Relaxed structures: Ga4TeS3

One point defect at a time was put into Ga4TeS3: Te-on-S antisite (site 1 of 3); Ga vacancy (site 1 of 4); Te-on-Ga antisite (site 4 of 4). The perfect cell has 32 atoms. Its lattice was held, and the atoms relaxed.

Ga4TeS3 (P3m1), relaxed in r2SCAN+D3(BJ)-ATM:
{"group": "P3m1", "cell": {"a": 3.715, "c": 15.957}, "sites": [["Ga", "1b", "1/3", "2/3", 0.1606], ["Ga", "1b", "1/3", "2/3", 0.3124], ["Ga", "1c", "2/3", "1/3", 0.6808], ["Ga", "1c", "2/3", "1/3", 0.8338], ["S", "1b", "1/3", "2/3", 0.6176], ["S", "1b", "1/3", "2/3", 0.8964], ["S", "1c", "2/3", "1/3", 0.0973], ["Te", "1c", "2/3", "1/3", 0.4011]]}

A neutral Te-on-S antisite (site 1 of 3) in Ga4TeS3 (P3m1), 32-atom cell, relaxed in r2SCAN+D3(BJ):
{"group": "P3m1", "cell": {"a": 7.421, "c": 15.877}, "sites": [["Ga", "1a", 0, 0, 0.6772], ["Ga", "1a", 0, 0, 0.8303], ["Ga", "1c", "2/3", "1/3", 0.1648], ["Ga", "1c", "2/3", "1/3", 0.3174], ["Ga", "3d", 0.1693, 0.3387, 0.3173], ["Ga", "3d", 0.1731, 0.3462, 0.1657], ["Ga", "3d", 0.5004, 0.0008, 0.6773], ["Ga", "3d", 0.5006, 0.0012, 0.8306], ["S", "1c", "2/3", "1/3", 0.6136], ["S", "1c", "2/3", "1/3", 0.8948], ["S", "3d", 0.0005, 0.5002, 0.1007], ["S", "3d", 0.1667, 0.3334, 0.6142], ["S", "3d", 0.1672, 0.3345, 0.8928], ["Te", "1a", 0, 0, 0.0807], ["Te", "1a", 0, 0, 0.4026], ["Te", "3d", 0.5006, 0.0011, 0.4076]]}

A neutral Te-on-S antisite (site 1 of 3) in Ga4TeS3 (P3m1), 32-atom cell, relaxed in rVV10:
{"group": "P3m1", "cell": {"a": 7.581, "c": 15.865}, "sites": [["Ga", "1a", 0, 0, 0.6755], ["Ga", "1a", 0, 0, 0.8315], ["Ga", "1c", "2/3", "1/3", 0.1625], ["Ga", "1c", "2/3", "1/3", 0.3183], ["Ga", "3d", 0.1696, 0.3391, 0.3184], ["Ga", "3d", 0.1733, 0.3465, 0.1638], ["Ga", "3d", 0.5004, 0.0009, 0.6764], ["Ga", "3d", 0.5007, 0.0013, 0.8326], ["S", "1c", "2/3", "1/3", 0.6114], ["S", "1c", "2/3", "1/3", 0.8979], ["S", "3d", 0.0009, 0.5005, 0.0974], ["S", "3d", 0.1669, 0.3337, 0.6118], ["S", "3d", 0.1672, 0.3344, 0.8954], ["Te", "1a", 0, 0, 0.0779], ["Te", "1a", 0, 0, 0.4053], ["Te", "3d", 0.5007, 0.0014, 0.4108]]}

A neutral Te-on-S antisite (site 1 of 3) in Ga4TeS3 (P3m1), 32-atom cell, relaxed in r2SCAN+D3(BJ)-ATM:
{"group": "P3m1", "cell": {"a": 7.43, "c": 15.957}, "sites": [["Ga", "1a", 0, 0, 0.6775], ["Ga", "1a", 0, 0, 0.83], ["Ga", "1c", "2/3", "1/3", 0.1653], ["Ga", "1c", "2/3", "1/3", 0.3172], ["Ga", "3d", 0.1692, 0.3384, 0.3171], ["Ga", "3d", 0.1729, 0.3459, 0.1661], ["Ga", "3d", 0.5004, 0.0008, 0.6776], ["Ga", "3d", 0.5006, 0.0012, 0.8302], ["S", "1c", "2/3", "1/3", 0.6142], ["S", "1c", "2/3", "1/3", 0.894], ["S", "3d", 0.0005, 0.5002, 0.1016], ["S", "3d", 0.1667, 0.3334, 0.6148], ["S", "3d", 0.1672, 0.3344, 0.8921], ["Te", "1a", 0, 0, 0.0812], ["Te", "1a", 0, 0, 0.402], ["Te", "3d", 0.5005, 0.001, 0.4068]]}

A neutral Ga vacancy (site 1 of 4) in Ga4TeS3 (P3m1), 32-atom cell, spin-polarized, relaxed in r2SCAN+D3(BJ):
{"group": "P3m1", "cell": {"a": 7.421, "c": 15.877}, "sites": [["Ga", "1a", 0, 0, 0.8777], ["Ga", "1c", "2/3", "1/3", 0.1646], ["Ga", "1c", "2/3", "1/3", 0.3176], ["Ga", "3d", 0.0172, 0.5086, 0.662], ["Ga", "3d", 0.1651, 0.3301, 0.3175], ["Ga", "3d", 0.1669, 0.3338, 0.1643], ["Ga", "3d", 0.5064, 0.0128, 0.8176], ["S", "1a", 0, 0, 0.0996], ["S", "1c", "2/3", "1/3", 0.6133], ["S", "1c", "2/3", "1/3", 0.8909], ["S", "3d", 0.1586, 0.3171, 0.6199], ["S", "3d", 0.1719, 0.3438, 0.8912], ["S", "3d", 0.5001, 0.0001, 0.1008], ["Te", "1a", 0, 0, 0.4114], ["Te", "3d", 0.0009, 0.5005, 0.4086]]}

A neutral Ga vacancy (site 1 of 4) in Ga4TeS3 (P3m1), 32-atom cell, spin-polarized, relaxed in rVV10:
{"group": "P3m1", "cell": {"a": 7.581, "c": 15.865}, "sites": [["Ga", "1a", 0, 0, 0.8871], ["Ga", "1c", "2/3", "1/3", 0.1618], ["Ga", "1c", "2/3", "1/3", 0.3178], ["Ga", "3d", 0.0182, 0.5091, 0.6607], ["Ga", "3d", 0.1643, 0.3286, 0.318], ["Ga", "3d", 0.167, 0.3341, 0.161], ["Ga", "3d", 0.5067, 0.0134, 0.8198], ["S", "1a", 0, 0, 0.0947], ["S", "1c", "2/3", "1/3", 0.6108], ["S", "1c", "2/3", "1/3", 0.8949], ["S", "3d", 0.1591, 0.3182, 0.6165], ["S", "3d", 0.1724, 0.3448, 0.8961], ["S", "3d", 0.5001, 0.0003, 0.0966], ["Te", "1a", 0, 0, 0.4155], ["Te", "3d", 0.0012, 0.5006, 0.4109]]}

A neutral Ga vacancy (site 1 of 4) in Ga4TeS3 (P3m1), 32-atom cell, spin-polarized, relaxed in r2SCAN+D3(BJ)-ATM:
{"group": "P3m1", "cell": {"a": 7.43, "c": 15.957}, "sites": [["Ga", "1a", 0, 0, 0.8763], ["Ga", "1c", "2/3", "1/3", 0.1653], ["Ga", "1c", "2/3", "1/3", 0.3176], ["Ga", "3d", 0.0172, 0.5086, 0.6621], ["Ga", "3d", 0.1652, 0.3303, 0.3176], ["Ga", "3d", 0.1669, 0.3337, 0.165], ["Ga", "3d", 0.5064, 0.0127, 0.8171], ["S", "1a", 0, 0, 0.1007], ["S", "1c", "2/3", "1/3", 0.6138], ["S", "1c", "2/3", "1/3", 0.8899], ["S", "3d", 0.1586, 0.3173, 0.6205], ["S", "3d", 0.1717, 0.3435, 0.8902], ["S", "3d", 0.5, 0.0001, 0.1018], ["Te", "1a", 0, 0, 0.4106], ["Te", "3d", 0.0009, 0.5004, 0.408]]}

A neutral Te-on-Ga antisite (site 4 of 4) in Ga4TeS3 (P3m1), 32-atom cell, spin-polarized, relaxed in r2SCAN+D3(BJ):
{"group": "P3m1", "cell": {"a": 7.421, "c": 15.877}, "sites": [["Ga", "1a", 0, 0, 0.6595], ["Ga", "1c", "2/3", "1/3", 0.1615], ["Ga", "1c", "2/3", "1/3", 0.3134], ["Ga", "3d", 0.0019, 0.501, 0.6814], ["Ga", "3d", 0.0074, 0.5037, 0.8356], ["Ga", "3d", 0.1665, 0.3331, 0.1601], ["Ga", "3d", 0.167, 0.3341, 0.3126], ["S", "1a", 0, 0, 0.0968], ["S", "1c", "2/3", "1/3", 0.6191], ["S", "1c", "2/3", "1/3", 0.8933], ["S", "3d", 0.1714, 0.3429, 0.6101], ["S", "3d", 0.1891, 0.3782, 0.9092], ["S", "3d", 0.5007, 0.0015, 0.0981], ["Te", "1a", 0, 0, 0.4025], ["Te", "1a", 0, 0, 0.8226], ["Te", "3d", 0.0001, 0.5001, 0.4034]]}

A neutral Te-on-Ga antisite (site 4 of 4) in Ga4TeS3 (P3m1), 32-atom cell, spin-polarized, relaxed in rVV10:
{"group": "P3m1", "cell": {"a": 7.581, "c": 15.865}, "sites": [["Ga", "1a", 0, 0, 0.6624], ["Ga", "1c", "2/3", "1/3", 0.16], ["Ga", "1c", "2/3", "1/3", 0.3149], ["Ga", "3d", 0.0011, 0.5005, 0.679], ["Ga", "3d", 0.0055, 0.5028, 0.836], ["Ga", "3d", 0.1665, 0.333, 0.1584], ["Ga", "3d", 0.167, 0.3341, 0.314], ["S", "1a", 0, 0, 0.0934], ["S", "1c", "2/3", "1/3", 0.615], ["S", "1c", "2/3", "1/3", 0.8965], ["S", "3d", 0.1706, 0.3412, 0.6081], ["S", "3d", 0.1902, 0.3805, 0.9107], ["S", "3d", 0.5009, 0.0019, 0.0951], ["Te", "1a", 0, 0, 0.4052], ["Te", "1a", 0, 0, 0.8305], ["Te", "3d", 0.0003, 0.5001, 0.4062]]}

A neutral Te-on-Ga antisite (site 4 of 4) in Ga4TeS3 (P3m1), 32-atom cell, spin-polarized, relaxed in r2SCAN+D3(BJ)-ATM:
{"group": "P3m1", "cell": {"a": 7.43, "c": 15.957}, "sites": [["Ga", "1a", 0, 0, 0.6601], ["Ga", "1c", "2/3", "1/3", 0.1619], ["Ga", "1c", "2/3", "1/3", 0.3131], ["Ga", "3d", 0.0019, 0.501, 0.6816], ["Ga", "3d", 0.0075, 0.5037, 0.8351], ["Ga", "3d", 0.1665, 0.3331, 0.1605], ["Ga", "3d", 0.167, 0.334, 0.3124], ["S", "1a", 0, 0, 0.0975], ["S", "1c", "2/3", "1/3", 0.6198], ["S", "1c", "2/3", "1/3", 0.8925], ["S", "3d", 0.1713, 0.3426, 0.6108], ["S", "3d", 0.1892, 0.3785, 0.9084], ["S", "3d", 0.5007, 0.0014, 0.0988], ["Te", "1a", 0, 0, 0.4018], ["Te", "1a", 0, 0, 0.8227], ["Te", "3d", 0.0002, 0.5001, 0.4025]]}
